Relaxed structures: Sr2TiSnO6

Hydrostatic pressure was applied to Sr2TiSnO6. The atoms and the lattice relaxed at each pressure.

Sr2TiSnO6 (P4/mmm), at 2.5 GPa, relaxed in PBEsol (VASP):
{"group": "P4/mmm", "cell": {"a": 5.596, "c": 3.974}, "sites": [["O", "1b", 0, 0, 0.5], ["O", "1d", 0.5, 0.5, 0.5], ["O", "4j", 0.2436, 0.2436, 0], ["Sn", "1c", 0.5, 0.5, 0], ["Sr", "2e", 0, 0.5, 0.5], ["Ti", "1a", 0, 0, 0]]}

Sr2TiSnO6 (P4/mmm), at 5 GPa, relaxed in PBEsol (VASP):
{"group": "P4/mmm", "cell": {"a": 5.572, "c": 3.956}, "sites": [["O", "1b", 0, 0, 0.5], ["O", "1d", 0.5, 0.5, 0.5], ["O", "4j", 0.2436, 0.2436, 0], ["Sn", "1c", 0.5, 0.5, 0], ["Sr", "2e", 0, 0.5, 0.5], ["Ti", "1a", 0, 0, 0]]}

Sr2TiSnO6 (P4/mmm), at 7.5 GPa, relaxed in PBEsol (VASP):
{"group": "P4/mmm", "cell": {"a": 5.548, "c": 3.939}, "sites": [["O", "1b", 0, 0, 0.5], ["O", "1d", 0.5, 0.5, 0.5], ["O", "4j", 0.2436, 0.2436, 0], ["Sn", "1c", 0.5, 0.5, 0], ["Sr", "2e", 0, 0.5, 0.5], ["Ti", "1a", 0, 0, 0]]}
